Crystal record: In2BiSe (Fd-3m)

In2BiSe was derived from In2SbSe (P4/mmm) by replacing Sb by Bi, then rearranging the Se and Bi atoms into a pattern of space group Fd-3m.

Method
We optimised the atoms and lattice with plane-wave PBEsol, keeping the symmetry. We then ran the hybrid HSE06 on the result. For comparison we relaxed it with the machine-learned potential PET-OMat-S.

Computing times, on virtual CPUs of a shared AMD EPYC server
Method | k-points | One run
PBEsol | 6×5×5 | 88 s on 2 CPUs
r2SCAN | 6×5×5 | 1.7 min on 2 CPUs
HSE06 | 6×5×5 | 1.8 min on 16 CPUs
PET-OMat-S | n/a | under 1 s on 1 CPU
One run is the wall time to compute the 16-atom cell from scratch, at fixed geometry with those k-points, plus any analysis of its bands, orbitals and charges, which differs between methods.

HSE06 tends to make a metal's bands too wide and its moments too large, so a GGA is often nearer to measurement. The density of states is a broadened average over interpolated bands, and can be 20% or more from the value at the Fermi level itself.

Properties
Property | PBEsol | HSE06 | PET-OMat-S
Formation energy (eV/atom) | −0.155 | n/a | −0.145
Volume per atom (Å³) | 27.11 | n/a | 28.85
Bulk modulus (GPa) | n/a | n/a | 42
Density of states within 0.4 eV of E_F (states/eV per atom) | 0.49 | 0.41 | n/a

It has no band gap in PBEsol. It has none in HSE06 either.

Stability
At 0 K, PBEsol finds almost no stiffness against one strain, though r2SCAN in a DFT program finds no imaginary vibration at the zone centre. In PBEsol another ordering, of space group Cmmm, lies 33 meV/atom lower.

Structure
The crystal is cubic (Fd-3m). Its primitive cell in fractional coordinates:
a, b, c = 8.497, 8.497, 8.497 Å; α, β, γ = 90°, 60°, 120°
Se 0.5 0.25 0.75
Se 0 0.25 0.25
Se 0 0.75 0.25
Se 0.5 0.25 0.25
Bi 0.5 0.75 0.25
Bi 0 0.75 0.75
Bi 0 0.25 0.75
Bi 0.5 0.75 0.75
In 0.0094 0.0047 0.0047
In 0.9906 0.4953 0.4953
In 0.5094 0.0142 0.4953
In 0.4906 0.4858 0.0047
In 0.4906 0.0047 0.0047
In 0.5094 0.4953 0.4953
In 0.0094 0.0047 0.4858
In 0.9906 0.4953 0.0142